Relaxed structures: In2Ga3N2As3

A uniaxial stress strained In2Ga3N2As3 along [100]. Positive strain is tensile. Indices refer to the conventional cell of the ordered crystal (Imm2). The atoms and the rest of the lattice relaxed, so that the only stress is the imposed one.

In2Ga3N2As3 (Imm2), relaxed in r2SCAN+D3(BJ) (VASP):
{"group": "Imm2", "cell": {"a": 3.823, "b": 3.826, "c": 26.351}, "sites": [["As", "2a", 0, 0, 0.1327], ["As", "2a", 0, 0, 0.3712], ["As", "2a", 0, 0, 0.7424], ["Ga", "2b", 0, 0.5, 0.1876], ["Ga", "2b", 0, 0.5, 0.4257], ["Ga", "2b", 0, 0.5, 0.5777], ["In", "2b", 0, 0.5, 0.0018], ["In", "2b", 0, 0.5, 0.8071], ["N", "2a", 0, 0, 0.5431], ["N", "2a", 0, 0, 0.9607]]}

In2Ga3N2As3 (Imm2), -1% uniaxial strain along [100], relaxed in PBE (VASP):
{"group": "Imm2", "cell": {"a": 3.841, "b": 3.883, "c": 27.064}, "sites": [["As", "2a", 0, 0, 0.1294], ["As", "2a", 0, 0, 0.3671], ["As", "2a", 0, 0, 0.7575], ["Ga", "2b", 0, 0.5, 0.422], ["Ga", "2b", 0, 0.5, 0.5745], ["Ga", "2b", 0, 0.5, 0.812], ["In", "2b", 0, 0.5, 0.1927], ["In", "2b", 0, 0.5, 0.9981], ["N", "2a", 0, 0, 0.5396], ["N", "2a", 0, 0, 0.957]]}

In2Ga3N2As3 (Imm2), -1% uniaxial strain along [100], relaxed in r2SCAN+D3(BJ) (VASP):
{"group": "Imm2", "cell": {"a": 3.788, "b": 3.823, "c": 26.52}, "sites": [["As", "2b", 0, 0.5, 0.1292], ["As", "2b", 0, 0.5, 0.3673], ["As", "2b", 0, 0.5, 0.7577], ["Ga", "2a", 0, 0, 0.422], ["Ga", "2a", 0, 0, 0.5745], ["Ga", "2a", 0, 0, 0.8122], ["In", "2a", 0, 0, 0.1928], ["In", "2a", 0, 0, 0.998], ["N", "2b", 0, 0.5, 0.5397], ["N", "2b", 0, 0.5, 0.9568]]}

In2Ga3N2As3 (Imm2), -0.5% uniaxial strain along [100], relaxed in PBE (VASP):
{"group": "Imm2", "cell": {"a": 3.861, "b": 3.882, "c": 26.99}, "sites": [["As", "2b", 0, 0.5, 0.1293], ["As", "2b", 0, 0.5, 0.3672], ["As", "2b", 0, 0.5, 0.7574], ["Ga", "2a", 0, 0, 0.4222], ["Ga", "2a", 0, 0, 0.5744], ["Ga", "2a", 0, 0, 0.8121], ["In", "2a", 0, 0, 0.1927], ["In", "2a", 0, 0, 0.9982], ["N", "2b", 0, 0.5, 0.5395], ["N", "2b", 0, 0.5, 0.9571]]}

In2Ga3N2As3 (Imm2), -0.5% uniaxial strain along [100], relaxed in r2SCAN+D3(BJ) (VASP):
{"group": "Imm2", "cell": {"a": 3.807, "b": 3.823, "c": 26.434}, "sites": [["As", "2b", 0, 0.5, 0.129], ["As", "2b", 0, 0.5, 0.3673], ["As", "2b", 0, 0.5, 0.7577], ["Ga", "2a", 0, 0, 0.4222], ["Ga", "2a", 0, 0, 0.5744], ["Ga", "2a", 0, 0, 0.8123], ["In", "2a", 0, 0, 0.1928], ["In", "2a", 0, 0, 0.9981], ["N", "2b", 0, 0.5, 0.5395], ["N", "2b", 0, 0.5, 0.9568]]}

In2Ga3N2As3 (Imm2), +0.5% uniaxial strain along [100], relaxed in PBE (VASP):
{"group": "Imm2", "cell": {"a": 3.882, "b": 3.899, "c": 26.843}, "sites": [["As", "2a", 0, 0, 0.1328], ["As", "2a", 0, 0, 0.3711], ["As", "2a", 0, 0, 0.7427], ["Ga", "2b", 0, 0.5, 0.1877], ["Ga", "2b", 0, 0.5, 0.4257], ["Ga", "2b", 0, 0.5, 0.5775], ["In", "2b", 0, 0.5, 0.0017], ["In", "2b", 0, 0.5, 0.8072], ["N", "2a", 0, 0, 0.5428], ["N", "2a", 0, 0, 0.9608]]}

In2Ga3N2As3 (Imm2), +0.5% uniaxial strain along [100], relaxed in r2SCAN+D3(BJ) (VASP):
{"group": "Imm2", "cell": {"a": 3.824, "b": 3.845, "c": 26.267}, "sites": [["As", "2a", 0, 0, 0.1327], ["As", "2a", 0, 0, 0.3714], ["As", "2a", 0, 0, 0.7425], ["Ga", "2b", 0, 0.5, 0.1875], ["Ga", "2b", 0, 0.5, 0.4259], ["Ga", "2b", 0, 0.5, 0.5774], ["In", "2b", 0, 0.5, 0.0017], ["In", "2b", 0, 0.5, 0.8071], ["N", "2a", 0, 0, 0.543], ["N", "2a", 0, 0, 0.9608]]}

In2Ga3N2As3 (Imm2), +1% uniaxial strain along [100], relaxed in PBE (VASP):
{"group": "Imm2", "cell": {"a": 3.879, "b": 3.919, "c": 26.775}, "sites": [["As", "2b", 0, 0.5, 0.1328], ["As", "2b", 0, 0.5, 0.3713], ["As", "2b", 0, 0.5, 0.7428], ["Ga", "2a", 0, 0, 0.1875], ["Ga", "2a", 0, 0, 0.4258], ["Ga", "2a", 0, 0, 0.5773], ["In", "2a", 0, 0, 0.0016], ["In", "2a", 0, 0, 0.8071], ["N", "2b", 0, 0.5, 0.5427], ["N", "2b", 0, 0.5, 0.961]]}

In2Ga3N2As3 (Imm2), +1% uniaxial strain along [100], relaxed in r2SCAN+D3(BJ) (VASP):
{"group": "Imm2", "cell": {"a": 3.824, "b": 3.864, "c": 26.181}, "sites": [["As", "2a", 0, 0, 0.1326], ["As", "2a", 0, 0, 0.3717], ["As", "2a", 0, 0, 0.7426], ["Ga", "2b", 0, 0.5, 0.1873], ["Ga", "2b", 0, 0.5, 0.426], ["Ga", "2b", 0, 0.5, 0.5772], ["In", "2b", 0, 0.5, 0.0016], ["In", "2b", 0, 0.5, 0.8071], ["N", "2a", 0, 0, 0.5429], ["N", "2a", 0, 0, 0.961]]}

In2Ga3N2As3 (Imm2), +1% uniaxial strain along [100], other dimensions held, relaxed in PBE (VASP):
{"group": "Imm2", "cell": {"a": 3.882, "b": 3.919, "c": 26.916}, "sites": [["As", "2a", 0, 0, 0.1329], ["As", "2a", 0, 0, 0.3712], ["As", "2a", 0, 0, 0.7429], ["Ga", "2b", 0, 0.5, 0.1876], ["Ga", "2b", 0, 0.5, 0.4256], ["Ga", "2b", 0, 0.5, 0.5775], ["In", "2b", 0, 0.5, 0.0016], ["In", "2b", 0, 0.5, 0.807], ["N", "2a", 0, 0, 0.5428], ["N", "2a", 0, 0, 0.9609]]}

In2Ga3N2As3 (Imm2), +1% uniaxial strain along [100], other dimensions held, relaxed in r2SCAN+D3(BJ) (VASP):
{"group": "Imm2", "cell": {"a": 3.823, "b": 3.864, "c": 26.353}, "sites": [["As", "2b", 0, 0.5, 0.1328], ["As", "2b", 0, 0.5, 0.3715], ["As", "2b", 0, 0.5, 0.7426], ["Ga", "2a", 0, 0, 0.1874], ["Ga", "2a", 0, 0, 0.4257], ["Ga", "2a", 0, 0, 0.5775], ["In", "2a", 0, 0, 0.0016], ["In", "2a", 0, 0, 0.807], ["N", "2b", 0, 0.5, 0.543], ["N", "2b", 0, 0.5, 0.9609]]}
